Relaxed structures: MgZn2O3

The amount of Cu in MgZn2O3 was varied, by putting it in place of one Zn atom (site 3 of 4) in cells of 36 and 12 atoms. In each cell the atoms and the lattice relaxed.

Cu substituting for Zn (site 3 of 4) in MgZn2O3 (P3m1), 8.33% Cu, spin-polarized, relaxed in PBE (Quantum ESPRESSO):
{"group": "P31m", "cell": {"a": 5.698, "c": 15.712}, "sites": [["Cu", "1a", 0, 0, 0.5018], ["Mg", "1a", 0, 0, 0.8332], ["Mg", "2b", "1/3", "2/3", 0.833], ["Mg", "3c", 0, 0.333, 0.6676], ["O", "1a", 0, 0, 0.0363], ["O", "1a", 0, 0, 0.372], ["O", "1a", 0, 0, 0.7062], ["O", "2b", "1/3", "2/3", 0.0364], ["O", "2b", "1/3", "2/3", 0.3715], ["O", "2b", "1/3", "2/3", 0.7059], ["O", "3c", 0, 0.3333, 0.2042], ["O", "3c", 0, 0.3334, 0.8689], ["O", "3c", 0, 0.3361, 0.5399], ["Zn", "1a", 0, 0, 0.1646], ["Zn", "2b", "1/3", "2/3", 0.1648], ["Zn", "2b", "1/3", "2/3", 0.4992], ["Zn", "3c", 0, 0.3321, 0.3326], ["Zn", "3c", 0, 0.3334, 0.9967]]}

Cu substituting for Zn (site 3 of 4) in MgZn2O3 (P3m1), 25% Cu, spin-polarized, relaxed in PBE (Quantum ESPRESSO) (doubtful):
12
Lattice="3.2806 0 0 -1.6403 -2.8411 0 0 0 -15.6883" pbc="T T T"
Zn 1.64 -0.947 -15.636
O 1.64 -0.947 -13.623
Mg 0 -1.894 -13.064
O 0 -1.894 -11.064
Mg 1.64 -0.947 -10.46
O 1.64 -0.947 -8.437
Cu 0 -1.894 -7.879
O 0 -1.894 -5.834
Zn 1.64 -0.947 -5.237
O 1.64 -0.947 -3.21
Zn 0 -1.894 -2.594
O 0 -1.894 -0.571
